Relaxed structures: Nb2CIn

In Nb2CIn, one Nb atom in 16 was replaced by Ti, Mo or W. All runs used one cell of 32 atoms, in which the atoms and the lattice relaxed.

Ti substituting for Nb in Nb2CIn (P63/mmc), 1 in 16, relaxed in r2SCAN:
{"group": "P3m1", "cell": {"a": 6.36, "c": 14.411}, "sites": [["C", "1b", "1/3", "2/3", 0.0005], ["C", "1b", "1/3", "2/3", 0.4998], ["C", "3d", 0.3288, 0.1644, 0.0018], ["C", "3d", 0.3332, 0.1666, 0.4997], ["In", "1a", 0, 0, 0.75], ["In", "1c", "2/3", "1/3", 0.2498], ["In", "3d", 0.1658, 0.3317, 0.249], ["In", "3d", 0.5001, 0.0002, 0.7502], ["Nb", "1a", 0, 0, 0.417], ["Nb", "1c", "2/3", "1/3", 0.5823], ["Nb", "1c", "2/3", "1/3", 0.9177], ["Nb", "3d", 0, 0.5, 0.4173], ["Nb", "3d", 0.1662, 0.3323, 0.9181], ["Nb", "3d", 0.1666, 0.3332, 0.5823], ["Nb", "3d", 0.5008, 0.0016, 0.0823], ["Ti", "1a", 0, 0, 0.0806]]}

Ti substituting for Nb in Nb2CIn (P63/mmc), 1 in 16, relaxed in PBEsol:
{"group": "P3m1", "cell": {"a": 6.316, "c": 14.297}, "sites": [["C", "1b", "1/3", "2/3", 0.0005], ["C", "1b", "1/3", "2/3", 0.4998], ["C", "3d", 0.3291, 0.1646, 0.0017], ["C", "3d", 0.3333, 0.1666, 0.4997], ["In", "1a", 0, 0, 0.7501], ["In", "1c", "2/3", "1/3", 0.2498], ["In", "3d", 0.1658, 0.3316, 0.2489], ["In", "3d", 0.5001, 0.0002, 0.7503], ["Nb", "1a", 0, 0, 0.417], ["Nb", "1c", "2/3", "1/3", 0.5823], ["Nb", "1c", "2/3", "1/3", 0.9179], ["Nb", "3d", 0, 0.5, 0.4172], ["Nb", "3d", 0.1661, 0.3323, 0.9181], ["Nb", "3d", 0.1666, 0.3332, 0.5824], ["Nb", "3d", 0.5006, 0.0013, 0.0824], ["Ti", "1a", 0, 0, 0.0806]]}

Mo substituting for Nb in Nb2CIn (P63/mmc), 1 in 16, relaxed in r2SCAN:
{"group": "P3m1", "cell": {"a": 6.357, "c": 14.396}, "sites": [["C", "1b", "1/3", "2/3", 0.0005], ["C", "1b", "1/3", "2/3", 0.4998], ["C", "3d", 0.3338, 0.1669, 0.4996], ["C", "3d", 0.3341, 0.1671, 0.0014], ["In", "1a", 0, 0, 0.7502], ["In", "1c", "2/3", "1/3", 0.2501], ["In", "3d", 0.0001, 0.5, 0.7505], ["In", "3d", 0.1644, 0.3289, 0.2484], ["Mo", "1a", 0, 0, 0.0796], ["Nb", "1a", 0, 0, 0.4179], ["Nb", "1c", "2/3", "1/3", 0.5821], ["Nb", "1c", "2/3", "1/3", 0.9178], ["Nb", "3d", 0.0006, 0.5003, 0.4166], ["Nb", "3d", 0.0006, 0.5003, 0.0833], ["Nb", "3d", 0.1664, 0.3329, 0.9185], ["Nb", "3d", 0.1668, 0.3335, 0.5825]]}

Mo substituting for Nb in Nb2CIn (P63/mmc), 1 in 16, relaxed in PBEsol:
{"group": "P3m1", "cell": {"a": 6.315, "c": 14.281}, "sites": [["C", "1b", "1/3", "2/3", 0.0005], ["C", "1b", "1/3", "2/3", 0.4998], ["C", "3d", 0.3335, 0.1667, 0.0014], ["C", "3d", 0.3339, 0.1669, 0.4996], ["In", "1a", 0, 0, 0.7502], ["In", "1c", "2/3", "1/3", 0.2501], ["In", "3d", 0.1645, 0.329, 0.2485], ["In", "3d", 0.5, 0, 0.7504], ["Mo", "1a", 0, 0, 0.0796], ["Nb", "1a", 0, 0, 0.4178], ["Nb", "1c", "2/3", "1/3", 0.5822], ["Nb", "1c", "2/3", "1/3", 0.9179], ["Nb", "3d", 0.0005, 0.5003, 0.4166], ["Nb", "3d", 0.0006, 0.5003, 0.0834], ["Nb", "3d", 0.1666, 0.3332, 0.9184], ["Nb", "3d", 0.1667, 0.3334, 0.5824]]}

W substituting for Nb in Nb2CIn (P63/mmc), 1 in 16, relaxed in r2SCAN:
{"group": "P3m1", "cell": {"a": 6.353, "c": 14.401}, "sites": [["C", "1b", "1/3", "2/3", 0.0003], ["C", "1b", "1/3", "2/3", 0.4997], ["C", "3d", 0.3313, 0.1657, 0.0018], ["C", "3d", 0.3339, 0.1669, 0.4995], ["In", "1a", 0, 0, 0.7502], ["In", "1c", "2/3", "1/3", 0.2502], ["In", "3d", 0.1643, 0.3286, 0.2485], ["In", "3d", 0.5003, 0.0007, 0.7505], ["Nb", "1a", 0, 0, 0.4178], ["Nb", "1c", "2/3", "1/3", 0.582], ["Nb", "1c", "2/3", "1/3", 0.919], ["Nb", "3d", 0.0007, 0.5004, 0.4163], ["Nb", "3d", 0.0014, 0.5007, 0.0837], ["Nb", "3d", 0.1668, 0.3336, 0.5825], ["Nb", "3d", 0.1668, 0.3336, 0.918], ["W", "1a", 0, 0, 0.0789]]}

W substituting for Nb in Nb2CIn (P63/mmc), 1 in 16, relaxed in PBEsol:
{"group": "P3m1", "cell": {"a": 6.311, "c": 14.288}, "sites": [["C", "1b", "1/3", "2/3", 0.0003], ["C", "1b", "1/3", "2/3", 0.4997], ["C", "3d", 0.3315, 0.1657, 0.0016], ["C", "3d", 0.3339, 0.1669, 0.4995], ["In", "1a", 0, 0, 0.75], ["In", "1c", "2/3", "1/3", 0.2502], ["In", "3d", 0.1645, 0.3289, 0.2487], ["In", "3d", 0.5003, 0.0006, 0.7504], ["Nb", "1a", 0, 0, 0.4177], ["Nb", "1c", "2/3", "1/3", 0.5821], ["Nb", "1c", "2/3", "1/3", 0.9189], ["Nb", "3d", 0.0006, 0.5003, 0.4164], ["Nb", "3d", 0.0012, 0.5006, 0.0837], ["Nb", "3d", 0.1667, 0.3335, 0.5824], ["Nb", "3d", 0.1669, 0.3337, 0.9179], ["W", "1a", 0, 0, 0.0792]]}
